Relaxed structures: FeAl3Si2

In FeAl3Si2, one Al atom in 12 (10-fold site) was replaced by Zn, Ga or Ge. All runs used one cell of 24 atoms, in which the atoms and the lattice relaxed.

FeAl3Si2 (Pbcn), relaxed in rMS-RPBEl (VASP):
{"group": "Pbcn", "cell": {"a": 6.039, "b": 6.037, "c": 9.472}, "sites": [["Al", "4a", 0, 0, 0], ["Al", "8d", 0.1371, 0.3719, 0.8662], ["Fe", "4c", 0, 0.0153, 0.75], ["Si", "8d", 0.1662, 0.3225, 0.1554]]}

Zn substituting for Al (10-fold site) in FeAl3Si2 (Pbcn), 1 in 12, relaxed in r2SCAN (our DFT code):
24
Lattice="0.0031 -6.0199 -0.0064 -6.009 0.0031 0.0267 0.042 -0.0101 -9.4102" pbc="T T T"
Al -5.171 -3.832 -8.138
Al -3.853 -0.784 -8.13
Si -2.007 -4.989 -7.917
Si -0.956 -1.959 -7.917
Fe 0.004 -5.946 -7.022
Fe -2.993 -2.93 -7.045
Si -3.982 -4.965 -6.162
Si -4.998 -1.964 -6.158
Al -0.814 -3.806 -5.985
Al -2.164 -0.797 -5.976
Al -2.982 -3.013 -4.695
Al 0.021 -0.005 -4.705
Al -3.8 -5.23 -3.414
Al -5.15 -2.221 -3.405
Si -0.966 -4.063 -3.232
Si -1.982 -1.062 -3.228
Fe -5.968 -0.081 -2.367
Fe -2.971 -3.097 -2.345
Si -5.008 -4.068 -1.472
Si -3.957 -1.038 -1.473
Al -2.111 -5.243 -1.26
Al -0.793 -2.195 -1.252
Al -3.003 -3.008 0.01
Zn 0 0 0

Zn substituting for Al (10-fold site) in FeAl3Si2 (Pbcn), 1 in 12, relaxed in PBEsol (our DFT code):
24
Lattice="0.0028 -5.9983 -0.0066 -5.9921 0.0028 0.0258 0.0404 -0.0103 -9.4254" pbc="T T T"
Al -5.173 -3.802 -8.175
Al -3.833 -0.763 -8.168
Si -1.99 -4.953 -7.921
Si -0.966 -1.928 -7.923
Fe -2.985 -2.904 -7.058
Fe 0.004 -5.909 -7.036
Si -3.981 -4.929 -6.185
Si -4.976 -1.938 -6.181
Al -0.8 -3.774 -5.973
Al -2.173 -0.776 -5.964
Al -2.974 -3.003 -4.703
Al 0.02 -0.005 -4.713
Al -3.776 -5.23 -3.442
Al -5.149 -2.232 -3.433
Si -0.973 -4.068 -3.225
Si -1.967 -1.077 -3.221
Fe -5.953 -0.096 -2.37
Fe -2.964 -3.102 -2.348
Si -4.983 -4.078 -1.483
Si -3.958 -1.053 -1.485
Al -2.116 -5.243 -1.238
Al -0.775 -2.203 -1.231
Al -2.995 -2.998 0.01
Zn 0 0 0

Zn substituting for Al (10-fold site) in FeAl3Si2 (Pbcn), 1 in 12, relaxed in LDA (VASP):
24
Lattice="0.0032 -5.9685 -0.0071 -5.9627 0.0033 0.0263 0.0412 -0.0111 -9.3649" pbc="T T T"
Al -5.142 -3.793 -8.119
Al -3.822 -0.767 -8.111
Si -1.982 -4.937 -7.876
Si -0.957 -1.925 -7.877
Fe 0.004 -5.884 -6.992
Fe -2.969 -2.894 -7.013
Si -3.958 -4.911 -6.142
Si -4.953 -1.936 -6.136
Al -0.801 -3.763 -5.942
Al -2.156 -0.78 -5.933
Al -2.959 -2.988 -4.673
Al 0.021 -0.006 -4.682
Al -3.762 -5.197 -3.413
Al -5.117 -2.214 -3.404
Si -0.965 -4.041 -3.209
Si -1.96 -1.066 -3.203
Fe -5.923 -0.092 -2.354
Fe -2.949 -3.083 -2.332
Si -4.962 -4.052 -1.468
Si -3.936 -1.04 -1.47
Al -2.096 -5.209 -1.235
Al -0.776 -2.183 -1.227
Al -2.98 -2.983 0.01
Zn 0 0 0

Zn substituting for Al (10-fold site) in FeAl3Si2 (Pbcn), 1 in 12, relaxed in rMS-RPBEl (VASP):
24
Lattice="0.0038 -6.0264 -0.0056 -6.0204 0.0038 0.0277 0.0433 -0.0088 -9.4854" pbc="T T T"
Al -5.196 -3.813 -8.227
Al -3.849 -0.761 -8.219
Si -1.996 -4.97 -7.979
Si -0.97 -1.931 -7.979
Fe 0.004 -5.935 -7.081
Fe -2.998 -2.914 -7.102
Si -4.001 -4.945 -6.216
Si -4.996 -1.94 -6.21
Al -0.802 -3.787 -6.01
Al -2.182 -0.772 -5.999
Al -2.987 -3.016 -4.732
Al 0.022 -0.004 -4.743
Al -3.792 -5.259 -3.464
Al -5.171 -2.244 -3.454
Si -0.977 -4.092 -3.253
Si -1.973 -1.087 -3.248
Fe -2.975 -3.117 -2.361
Fe -5.977 -0.097 -2.383
Si -5.003 -4.1 -1.485
Si -3.977 -1.061 -1.485
Al -2.125 -5.27 -1.245
Al -0.777 -2.218 -1.236
Al -3.008 -3.011 0.011
Zn 0 0 0

Ga substituting for Al (10-fold site) in FeAl3Si2 (Pbcn), 1 in 12, relaxed in r2SCAN (our DFT code):
24
Lattice="0.0031 -6.0336 -0.0039 -6.0254 0.0031 0.0138 0.0217 -0.0061 -9.4007" pbc="T T T"
Al -5.182 -3.807 -8.12
Al -3.85 -0.806 -8.114
Si -2.048 -4.998 -7.919
Si -0.981 -1.992 -7.924
Fe -0.004 -5.967 -7.052
Fe -3.011 -2.942 -7.04
Si -4.006 -4.985 -6.152
Si -5.032 -1.972 -6.141
Al -0.829 -3.823 -5.983
Al -2.17 -0.8 -5.974
Al -3 -3.018 -4.695
Al 0.011 -0.003 -4.7
Al -3.831 -5.236 -3.417
Al -5.171 -2.214 -3.408
Si -0.969 -4.065 -3.25
Si -1.995 -1.051 -3.239
Fe -2.989 -3.095 -2.351
Fe -5.997 -0.07 -2.339
Si -5.02 -4.044 -1.467
Si -3.952 -1.038 -1.472
Al -2.151 -5.231 -1.277
Al -0.818 -2.23 -1.271
Al -3.011 -3.015 0.005
Ga 0 0 0

Ga substituting for Al (10-fold site) in FeAl3Si2 (Pbcn), 1 in 12, relaxed in PBEsol (our DFT code):
24
Lattice="0.0033 -6.0142 -0.0039 -6.009 0.0033 0.0145 0.0227 -0.0061 -9.4146" pbc="T T T"
Al -5.181 -3.779 -8.155
Al -3.826 -0.785 -8.149
Si -2.028 -4.962 -7.921
Si -0.989 -1.962 -7.925
Fe -0.002 -5.932 -7.063
Fe -3.003 -2.917 -7.051
Si -4.003 -4.95 -6.173
Si -5.007 -1.946 -6.163
Al -0.813 -3.792 -5.97
Al -2.178 -0.779 -5.96
Al -2.992 -3.009 -4.702
Al 0.011 -0.003 -4.707
Al -3.805 -5.238 -3.444
Al -5.17 -2.225 -3.434
Si -0.976 -4.071 -3.241
Si -1.98 -1.067 -3.231
Fe -2.98 -3.1 -2.353
Fe -5.981 -0.085 -2.341
Si -4.994 -4.055 -1.479
Si -3.955 -1.055 -1.483
Al -2.157 -5.232 -1.255
Al -0.802 -2.238 -1.249
Al -3.003 -3.005 0.005
Ga 0 0 0

Ga substituting for Al (10-fold site) in FeAl3Si2 (Pbcn), 1 in 12, relaxed in LDA (VASP):
24
Lattice="0.0031 -5.9846 -0.0038 -5.9795 0.0031 0.014 0.0218 -0.0059 -9.3549" pbc="T T T"
Al -5.151 -3.77 -8.099
Al -3.817 -0.789 -8.093
Si -2.022 -4.946 -7.875
Si -0.981 -1.959 -7.881
Fe -0.003 -5.907 -7.018
Fe -2.989 -2.907 -7.007
Si -3.982 -4.932 -6.13
Si -4.986 -1.944 -6.119
Al -0.816 -3.781 -5.938
Al -2.162 -0.784 -5.929
Al -2.977 -2.994 -4.672
Al 0.011 -0.003 -4.677
Al -3.792 -5.204 -3.415
Al -5.139 -2.206 -3.406
Si -0.968 -4.044 -3.226
Si -1.972 -1.055 -3.215
Fe -2.966 -3.081 -2.338
Fe -5.952 -0.08 -2.326
Si -4.974 -4.028 -1.464
Si -3.932 -1.042 -1.469
Al -2.138 -5.199 -1.252
Al -0.803 -2.218 -1.245
Al -2.988 -2.991 0.005
Ga 0 0 0

Ga substituting for Al (10-fold site) in FeAl3Si2 (Pbcn), 1 in 12, relaxed in rMS-RPBEl (VASP):
24
Lattice="0.0038 -6.0416 -0.003 -6.037 0.0038 0.0151 0.0236 -0.0047 -9.473" pbc="T T T"
Al -5.206 -3.789 -8.207
Al -3.844 -0.783 -8.199
Si -2.035 -4.979 -7.978
Si -0.996 -1.966 -7.981
Fe -0.003 -5.958 -7.109
Fe -3.017 -2.927 -7.093
Si -4.025 -4.965 -6.204
Si -5.028 -1.948 -6.192
Al -0.817 -3.805 -6.005
Al -2.188 -0.776 -5.995
Al -3.005 -3.021 -4.73
Al 0.012 -0.002 -4.736
Al -3.822 -5.266 -3.466
Al -5.193 -2.238 -3.455
Si -0.981 -4.095 -3.269
Si -1.984 -1.078 -3.257
Fe -2.992 -3.115 -2.368
Fe -6.006 -0.085 -2.352
Si -5.014 -4.077 -1.48
Si -3.974 -1.064 -1.483
Al -2.166 -5.259 -1.262
Al -0.804 -2.254 -1.254
Al -3.017 -3.019 0.006
Ga 0 0 0

Ge substituting for Al (10-fold site) in FeAl3Si2 (Pbcn), 1 in 12, relaxed in r2SCAN (our DFT code):
24
Lattice="0.0058 -6.0395 -0.0098 -6.031 0.0058 0.0182 0.0286 -0.0154 -9.3911" pbc="T T T"
Al -5.178 -3.794 -8.108
Al -3.836 -0.826 -8.105
Si -2.073 -5.018 -7.921
Si -0.983 -2.02 -7.924
Fe -0.003 -5.986 -7.084
Fe -3.011 -2.956 -7.036
Si -4.009 -5.002 -6.133
Si -5.037 -1.98 -6.118
Al -0.827 -3.841 -5.985
Al -2.167 -0.807 -5.968
Al -2.998 -3.025 -4.691
Al 0.014 -0.008 -4.696
Al -3.83 -5.242 -3.415
Al -5.169 -2.208 -3.397
Si -0.959 -4.07 -3.264
Si -1.988 -1.047 -3.249
Fe -2.985 -3.093 -2.346
Fe -5.994 -0.064 -2.298
Si -5.014 -4.029 -1.458
Si -3.924 -1.032 -1.462
Al -2.161 -5.223 -1.278
Al -0.819 -2.255 -1.274
Al -3.013 -3.017 0.004
Ge 0 0 0

Ge substituting for Al (10-fold site) in FeAl3Si2 (Pbcn), 1 in 12, relaxed in PBEsol (our DFT code):
24
Lattice="0.0057 -6.022 -0.0085 -6.0145 0.0058 0.018 0.0281 -0.0133 -9.4031" pbc="T T T"
Al -5.178 -3.767 -8.142
Al -3.812 -0.804 -8.139
Si -2.05 -4.979 -7.92
Si -0.993 -1.988 -7.923
Fe -0.001 -5.95 -7.091
Fe -3.005 -2.93 -7.046
Si -4.007 -4.967 -6.155
Si -5.014 -1.953 -6.14
Al -0.812 -3.809 -5.969
Al -2.176 -0.785 -5.952
Al -2.99 -3.015 -4.697
Al 0.014 -0.007 -4.702
Al -3.805 -5.244 -3.442
Al -5.169 -2.221 -3.424
Si -0.967 -4.077 -3.254
Si -1.974 -1.063 -3.239
Fe -2.976 -3.1 -2.348
Fe -5.98 -0.079 -2.302
Si -4.988 -4.042 -1.47
Si -3.931 -1.051 -1.474
Al -2.168 -5.226 -1.254
Al -0.803 -2.263 -1.252
Al -3.004 -3.008 0.005
Ge 0 0 0

Ge substituting for Al (10-fold site) in FeAl3Si2 (Pbcn), 1 in 12, relaxed in LDA (VASP):
24
Lattice="0.0057 -5.9927 -0.0087 -5.9853 0.0057 0.0175 0.0273 -0.0136 -9.347" pbc="T T T"
Al -5.147 -3.757 -8.088
Al -3.802 -0.808 -8.084
Si -2.045 -4.963 -7.877
Si -0.984 -1.987 -7.881
Fe -0.001 -5.926 -7.048
Fe -2.991 -2.92 -7.004
Si -3.986 -4.949 -6.113
Si -4.993 -1.951 -6.098
Al -0.814 -3.799 -5.94
Al -2.16 -0.79 -5.923
Al -2.976 -3 -4.669
Al 0.014 -0.007 -4.674
Al -3.793 -5.211 -3.415
Al -5.138 -2.202 -3.398
Si -0.959 -4.05 -3.24
Si -1.966 -1.051 -3.225
Fe -2.961 -3.081 -2.334
Fe -5.951 -0.074 -2.29
Si -4.968 -4.014 -1.458
Si -3.907 -1.038 -1.462
Al -2.15 -5.192 -1.254
Al -0.805 -2.243 -1.25
Al -2.99 -2.993 0.004
Ge 0 0 0

Ge substituting for Al (10-fold site) in FeAl3Si2 (Pbcn), 1 in 12, relaxed in rMS-RPBEl (VASP):
24
Lattice="0.0061 -6.0493 -0.0082 -6.0433 0.0062 0.0181 0.0283 -0.0128 -9.4582" pbc="T T T"
Al -5.203 -3.779 -8.191
Al -3.831 -0.804 -8.185
Si -2.058 -4.998 -7.977
Si -0.999 -1.994 -7.979
Fe -0.002 -5.979 -7.138
Fe -3.02 -2.943 -7.086
Si -4.029 -4.985 -6.183
Si -5.036 -1.957 -6.167
Al -0.817 -3.824 -6.005
Al -2.185 -0.784 -5.987
Al -3.004 -3.028 -4.724
Al 0.014 -0.006 -4.729
Al -3.824 -5.272 -3.461
Al -5.192 -2.232 -3.443
Si -0.973 -4.099 -3.281
Si -1.98 -1.071 -3.265
Fe -2.989 -3.113 -2.363
Fe -6.007 -0.077 -2.31
Si -5.01 -4.061 -1.469
Si -3.951 -1.057 -1.471
Al -2.178 -5.252 -1.263
Al -0.806 -2.277 -1.258
Al -3.019 -3.022 0.005
Ge 0 0 0
